Relaxed structures: RuIr

In RuIr, every Ir atom was replaced by Ni or Ag. Each began in the structure of RuIr, and the atoms and the lattice relaxed within its symmetry.

RuIr (P3m1), relaxed in r2SCAN (our DFT code):
{"group": "P3m1", "cell": {"a": 2.693, "c": 13.244}, "sites": [["Ir", "1b", "1/3", "2/3", 0.6638], ["Ir", "1c", "2/3", "1/3", 0.3333], ["Ir", "1c", "2/3", "1/3", 0.8363], ["Ru", "1a", 0, 0, 0.0028], ["Ru", "1a", 0, 0, 0.4999], ["Ru", "1b", "1/3", "2/3", 0.1639]]}

RuIr (P3m1), relaxed in PBEsol (our DFT code):
{"group": "P3m1", "cell": {"a": 2.683, "c": 13.187}, "sites": [["Ir", "1b", "1/3", "2/3", 0.6639], ["Ir", "1c", "2/3", "1/3", 0.3332], ["Ir", "1c", "2/3", "1/3", 0.8362], ["Ru", "1a", 0, 0, 0.0027], ["Ru", "1a", 0, 0, 0.4998], ["Ru", "1b", "1/3", "2/3", 0.1641]]}

RuIr (P3m1), relaxed in r2SCAN+rVV10 (VASP):
{"group": "P3m1", "cell": {"a": 2.692, "c": 13.234}, "sites": [["Ir", "1b", "1/3", "2/3", 0.6637], ["Ir", "1c", "2/3", "1/3", 0.3332], ["Ir", "1c", "2/3", "1/3", 0.8365], ["Ru", "1a", 0, 0, 0.003], ["Ru", "1a", 0, 0, 0.4998], ["Ru", "1b", "1/3", "2/3", 0.1638]]}

RuNi (P3m1), relaxed in r2SCAN (our DFT code):
{"group": "P3m1", "cell": {"a": 2.612, "c": 12.408}, "sites": [["Ni", "1b", "1/3", "2/3", 0.6687], ["Ni", "1c", "2/3", "1/3", 0.3379], ["Ni", "1c", "2/3", "1/3", 0.8268], ["Ru", "1a", 0, 0, 0.5049], ["Ru", "1a", 0, 0, 0.9951], ["Ru", "1b", "1/3", "2/3", 0.1665]]}

RuNi (P3m1), relaxed in PBEsol (our DFT code):
{"group": "P3m1", "cell": {"a": 2.601, "c": 12.378}, "sites": [["Ni", "1b", "1/3", "2/3", 0.6687], ["Ni", "1c", "2/3", "1/3", 0.3377], ["Ni", "1c", "2/3", "1/3", 0.8272], ["Ru", "1a", 0, 0, 0.5047], ["Ru", "1a", 0, 0, 0.9952], ["Ru", "1b", "1/3", "2/3", 0.1666]]}

RuNi (P3m1), relaxed in r2SCAN+rVV10 (VASP):
{"group": "P3m1", "cell": {"a": 2.607, "c": 12.388}, "sites": [["Ni", "1b", "1/3", "2/3", 0.6689], ["Ni", "1c", "2/3", "1/3", 0.3379], ["Ni", "1c", "2/3", "1/3", 0.8267], ["Ru", "1a", 0, 0, 0.505], ["Ru", "1a", 0, 0, 0.9949], ["Ru", "1b", "1/3", "2/3", 0.1666]]}

RuAg (P3m1), spin-polarized, relaxed in r2SCAN (our DFT code):
{"group": "P3m1", "cell": {"a": 2.748, "c": 14.132}, "sites": [["Ag", "1b", "1/3", "2/3", 0.6656], ["Ag", "1c", "2/3", "1/3", 0.3278], ["Ag", "1c", "2/3", "1/3", 0.8408], ["Ru", "1a", 0, 0, 0.0146], ["Ru", "1a", 0, 0, 0.4967], ["Ru", "1b", "1/3", "2/3", 0.1545]]}

RuAg (P3m1), spin-polarized, relaxed in PBEsol (our DFT code):
{"group": "P3m1", "cell": {"a": 2.728, "c": 13.914}, "sites": [["Ag", "1b", "1/3", "2/3", 0.6648], ["Ag", "1c", "2/3", "1/3", 0.3291], ["Ag", "1c", "2/3", "1/3", 0.8398], ["Ru", "1a", 0, 0, 0.0136], ["Ru", "1a", 0, 0, 0.4969], ["Ru", "1b", "1/3", "2/3", 0.1558]]}

RuAg (P3m1), held on the lattice of RuIr, relaxed in r2SCAN (our DFT code):
{"group": "P3m1", "cell": {"a": 2.693, "c": 13.244}, "sites": [["Ag", "1b", "1/3", "2/3", 0.6663], ["Ag", "1c", "2/3", "1/3", 0.3301], ["Ag", "1c", "2/3", "1/3", 0.8376], ["Ru", "1a", 0, 0, 0.0103], ["Ru", "1a", 0, 0, 0.498], ["Ru", "1b", "1/3", "2/3", 0.1577]]}

RuAg (P3m1), held on the lattice of RuIr, relaxed in PBEsol (our DFT code):
{"group": "P3m1", "cell": {"a": 2.683, "c": 13.187}, "sites": [["Ag", "1b", "1/3", "2/3", 0.6661], ["Ag", "1c", "2/3", "1/3", 0.3303], ["Ag", "1c", "2/3", "1/3", 0.8375], ["Ru", "1a", 0, 0, 0.0099], ["Ru", "1a", 0, 0, 0.498], ["Ru", "1b", "1/3", "2/3", 0.1582]]}
